Relaxed structures: CdSnBi2

In CdSnBi2, every Cd atom was replaced by Mg, Zn or Hg. Each began in the structure of CdSnBi2, and the atoms and the lattice relaxed within its symmetry.

CdSnBi2 (P4/mmm), unstable to distortion according to a learned potential, relaxed in PBEsol (GPAW):
{"group": "P4/mmm", "cell": {"a": 3.981, "c": 6.927}, "sites": [["Bi", "2h", 0.5, 0.5, 0.2387], ["Cd", "1a", 0, 0, 0], ["Sn", "1b", 0, 0, 0.5]]}

CdSnBi2 (P4/mmm), unstable to distortion according to a learned potential, relaxed in rVV10 (VASP):
{"group": "P4/mmm", "cell": {"a": 4.117, "c": 7.113}, "sites": [["Bi", "2h", 0.5, 0.5, 0.2391], ["Cd", "1a", 0, 0, 0], ["Sn", "1b", 0, 0, 0.5]]}

MgSnBi2 (P4/mmm), unstable to distortion according to a learned potential, relaxed in PBEsol (GPAW):
{"group": "P4/mmm", "cell": {"a": 4.008, "c": 6.781}, "sites": [["Bi", "2h", 0.5, 0.5, 0.2374], ["Mg", "1a", 0, 0, 0], ["Sn", "1b", 0, 0, 0.5]]}

ZnSnBi2 (P4/mmm), unstable to distortion according to a learned potential, relaxed in r2SCAN (VASP):
{"group": "P4/mmm", "cell": {"a": 3.963, "c": 6.869}, "sites": [["Bi", "2h", 0.5, 0.5, 0.2285], ["Sn", "1b", 0, 0, 0.5], ["Zn", "1a", 0, 0, 0]]}

ZnSnBi2 (P4/mmm), unstable to distortion according to a learned potential, relaxed in PBEsol (GPAW) (doubtful: it relaxed to a cell whose proportions differ from the given one's by over 8%):
{"group": "P4/mmm", "cell": {"a": 3.783, "c": 7.197}, "sites": [["Bi", "2h", 0.5, 0.5, 0.2266], ["Sn", "1b", 0, 0, 0.5], ["Zn", "1a", 0, 0, 0]]}

HgSnBi2 (P4/mmm), unstable to distortion according to a learned potential, relaxed in PBEsol (GPAW):
{"group": "P4/mmm", "cell": {"a": 3.91, "c": 7.194}, "sites": [["Bi", "2h", 0.5, 0.5, 0.2479], ["Hg", "1a", 0, 0, 0], ["Sn", "1b", 0, 0, 0.5]]}

HgSnBi2 (P4/mmm), unstable to distortion according to a learned potential, relaxed in rVV10 (VASP) (doubtful: it relaxed to a cell whose proportions differ from the given one's by over 8%):
{"group": "P4/mmm", "cell": {"a": 4.126, "c": 7.26}, "sites": [["Bi", "2h", 0.5, 0.5, 0.2695], ["Hg", "1a", 0, 0, 0], ["Sn", "1b", 0, 0, 0.5]]}

MgSnBi2 (P4/mmm), held on the lattice of CdSnBi2, relaxed in r2SCAN (VASP):
{"group": "P4/mmm", "cell": {"a": 4.086, "c": 6.869}, "sites": [["Bi", "2h", 0.5, 0.5, 0.2317], ["Mg", "1a", 0, 0, 0], ["Sn", "1b", 0, 0, 0.5]]}

MgSnBi2 (P4/mmm), held on the lattice of CdSnBi2, relaxed in PBEsol (GPAW):
{"group": "P4/mmm", "cell": {"a": 3.981, "c": 6.926}, "sites": [["Bi", "2h", 0.5, 0.5, 0.2361], ["Mg", "1a", 0, 0, 0], ["Sn", "1b", 0, 0, 0.5]]}
